Relaxed structures: MgAuAg3

In MgAuAg3, one Mg atom in 6 was replaced by Li, Al or Cu. All runs used one cell of 30 atoms, in which the atoms and the lattice relaxed.

MgAuAg3 (C2/c), relaxed in r2SCAN:
{"group": "C2/c", "cell": {"a": 4.059, "b": 21.078, "c": 4.05, "beta": 90.18}, "sites": [["Ag", "4e", 0, 0.0501, 0.75], ["Ag", "4e", 0, 0.2504, 0.75], ["Ag", "4e", 0, 0.4505, 0.75], ["Au", "4e", 0, 0.3507, 0.25], ["Mg", "4e", 0, 0.1502, 0.25]]}

MgAuAg3 (C2/c), relaxed in PBEsol:
{"group": "C2/c", "cell": {"a": 4.035, "b": 20.739, "c": 4.025, "beta": 90.21}, "sites": [["Ag", "4e", 0, 0.0501, 0.25], ["Ag", "4e", 0, 0.2504, 0.25], ["Ag", "4e", 0, 0.4508, 0.25], ["Au", "4e", 0, 0.3509, 0.75], ["Mg", "4e", 0, 0.1501, 0.75]]}

Li substituting for Mg in MgAuAg3 (C2/c), 1 in 6, relaxed in r2SCAN:
30
Lattice="-4.0651 0 4.0204 4.0667 0 8.0425 -2.0333 10.5365 -4.0212" pbc="T T T"
Ag -2.032 9.48 -1.006
Ag 0.001 1.085 0.993
Au -2.033 3.147 1.005
Ag 0 5.244 0.997
Mg -2.033 7.359 1.005
Ag -4.067 9.493 1.003
Ag 0.002 9.493 1.007
Ag -2.036 1.062 3.015
Li -4.065 3.172 3.015
Mg 0.002 3.164 3.017
Ag -2.039 5.242 3.015
Au -4.065 7.37 3.015
Au 0.002 7.393 3.017
Ag -2.034 9.48 3.016
Ag 0.001 1.056 5.026
Au -2.033 3.146 5.026
Au 2.035 3.146 5.026
Ag 0.001 5.276 5.026
Mg -2.035 7.368 5.023
Mg 2.037 7.368 5.029
Ag 0.001 9.51 5.026
Ag -2.032 1.037 7.036
Ag 2.037 1.062 7.038
Mg -0.001 3.164 7.035
Ag 2.041 5.242 7.038
Ag -2.032 5.269 7.036
Au -0.001 7.393 7.035
Ag -2.032 9.497 7.036
Ag 0.001 1.085 9.06
Ag 0.002 5.244 9.056

Li substituting for Mg in MgAuAg3 (C2/c), 1 in 6, relaxed in PBEsol:
30
Lattice="-4.0398 0 3.99 4.0424 0 7.9827 -2.0212 10.3731 -3.9914" pbc="T T T"
Ag -2.02 9.336 -1
Ag 0 1.067 0.983
Au -2.02 3.093 0.997
Ag -4.04 5.165 1.008
Ag -0.001 5.165 0.987
Mg -2.02 7.247 0.997
Ag -4.042 9.353 0.995
Ag 0.002 9.353 1
Ag -2.024 1.039 2.991
Li -4.04 3.123 2.992
Mg 0.002 3.114 2.994
Ag -2.029 5.16 2.991
Au -4.04 7.267 2.992
Au 0.001 7.279 2.993
Ag -2.02 9.336 2.995
Ag 0.001 1.043 4.989
Au -2.025 3.092 4.982
Au 2.027 3.092 4.995
Ag 0.001 5.193 4.989
Mg -2.022 7.254 4.986
Mg 2.024 7.254 4.992
Ag 0.001 9.364 4.989
Ag -2.019 1.02 6.984
Ag 2.027 1.039 6.987
Mg 0 3.114 6.984
Ag -2.019 5.182 6.984
Ag 2.031 5.16 6.987
Au 0.001 7.279 6.984
Ag -2.019 9.345 6.984
Ag 0.002 1.067 8.995

Al substituting for Mg in MgAuAg3 (C2/c), 1 in 6, relaxed in r2SCAN:
30
Lattice="-4.0224 0 4.0385 4.0462 0 8.1011 -2.0231 10.5608 -4.0505" pbc="T T T"
Ag -1.998 5.261 -1.011
Ag -2.026 9.52 -1.022
Ag -0.007 1.07 0.998
Au -2.013 3.155 1.008
Ag -4.019 5.275 1.016
Ag -0.007 5.275 0.999
Mg -2.013 7.396 1.008
Ag -4.029 9.528 1.001
Ag 0.003 9.528 1.014
Ag -2.024 1.058 3.024
Al -4.024 3.174 3.027
Ag -2.028 5.261 3.026
Au -4.024 7.433 3.027
Au -0.003 7.387 3.029
Ag -2.001 9.52 3.038
Mg 0.036 3.171 3.064
Au -2.048 3.155 5.016
Ag 0.01 1.072 5.058
Au 2.068 3.155 5.1
Ag 0.01 5.273 5.058
Mg -2.007 7.379 5.053
Mg 2.027 7.379 5.063
Ag 0.01 9.506 5.058
Ag -2.001 1.058 7.077
Ag 2.044 1.058 7.092
Mg -0.016 3.171 7.052
Ag -2.001 5.264 7.077
Au 0.023 7.387 7.087
Ag -2.001 9.475 7.077
Ag 0.026 1.07 9.118

Al substituting for Mg in MgAuAg3 (C2/c), 1 in 6, relaxed in PBEsol:
30
Lattice="-4.0061 0 4.0124 4.0303 0 8.0492 -2.0152 10.3756 -4.0246" pbc="T T T"
Ag -1.99 5.168 -1.005
Ag -2.016 9.35 -1.015
Ag -0.006 1.052 0.99
Au -2.005 3.095 1.001
Ag -4.004 5.182 1.01
Ag -0.007 5.182 0.992
Mg -2.005 7.269 1.001
Ag -4.013 9.366 0.995
Ag 0.003 9.366 1.007
Ag -2.016 1.033 3.005
Al -4.008 3.118 3.007
Mg 0.03 3.114 3.039
Ag -2.02 5.168 3.007
Au -4.008 7.305 3.007
Au -0.003 7.264 3.01
Ag -1.994 9.35 3.017
Ag 0.01 1.054 5.026
Au -2.036 3.095 4.987
Ag 0.01 5.181 5.026
Mg -1.999 7.252 5.021
Mg 2.019 7.252 5.03
Ag 0.01 9.345 5.026
Au 2.056 3.095 5.064
Ag -1.993 1.034 7.032
Ag 2.036 1.033 7.047
Mg -0.009 3.114 7.013
Ag -1.993 5.171 7.032
Au 0.023 7.264 7.041
Ag -1.993 9.31 7.032
Ag 0.027 1.052 9.061

Cu substituting for Mg in MgAuAg3 (C2/c), 1 in 6, relaxed in r2SCAN:
30
Lattice="-4.057 0 4.0235 4.0543 0 8.0441 -2.0271 10.5087 -4.022" pbc="T T T"
Ag -2.003 5.212 -1
Ag -2.035 9.475 -1.016
Ag -0.003 1.097 0.977
Au -2.028 3.14 1.006
Ag -4.052 5.218 1.029
Ag -0.005 5.218 0.984
Mg -2.028 7.347 1.006
Ag -4.059 9.476 1.001
Ag 0.002 9.476 1.011
Ag -2.044 1.074 3.011
Cu -4.057 3.158 3.018
Mg 0.022 3.156 3.038
Ag -2.054 5.212 3.012
Au -4.057 7.374 3.018
Au -0.01 7.353 3.01
Ag -2.022 9.475 3.028
Ag -0.001 1.06 5.028
Au -2.049 3.137 5.008
Au 2.047 3.137 5.048
Ag -0.001 5.255 5.028
Mg -2.034 7.344 5.022
Mg 2.031 7.344 5.034
Ag -0.001 9.477 5.028
Ag -2.03 1.039 7.04
Ag 2.042 1.074 7.046
Mg -0.024 3.156 7.019
Ag -2.03 5.249 7.04
Au 0.008 7.353 7.046
Ag -2.03 9.448 7.04
Ag 0.001 1.097 9.079

Cu substituting for Mg in MgAuAg3 (C2/c), 1 in 6, relaxed in PBEsol:
30
Lattice="-4.0292 0 3.9922 4.029 0 7.9841 -2.0145 10.354 -3.9921" pbc="T T T"
Ag -1.988 5.136 -0.992
Ag -2.022 9.338 -1.01
Ag -0.004 1.079 0.967
Au -2.015 3.089 0.998
Ag -4.024 5.145 1.021
Ag -0.005 5.145 0.975
Mg -2.015 7.242 0.998
Ag -4.031 9.342 0.992
Ag 0.002 9.342 1.004
Ag -2.032 1.05 2.986
Cu -4.029 3.113 2.994
Mg 0.017 3.107 3.01
Ag -2.042 5.136 2.988
Au -0.011 7.247 2.986
Au -4.029 7.275 2.994
Ag -2.007 9.338 3.006
Ag 0 1.047 4.99
Au -2.038 3.087 4.965
Au 2.038 3.087 5.015
Ag 0 5.174 4.99
Mg -2.019 7.236 4.985
Mg 2.018 7.236 4.996
Ag 0 9.339 4.99
Ag -2.015 1.024 6.986
Ag 2.031 1.05 6.994
Mg -0.018 3.107 6.971
Ag -2.015 5.166 6.986
Au 0.011 7.247 6.994
Ag -2.015 9.305 6.986
Ag 0.004 1.079 9.013
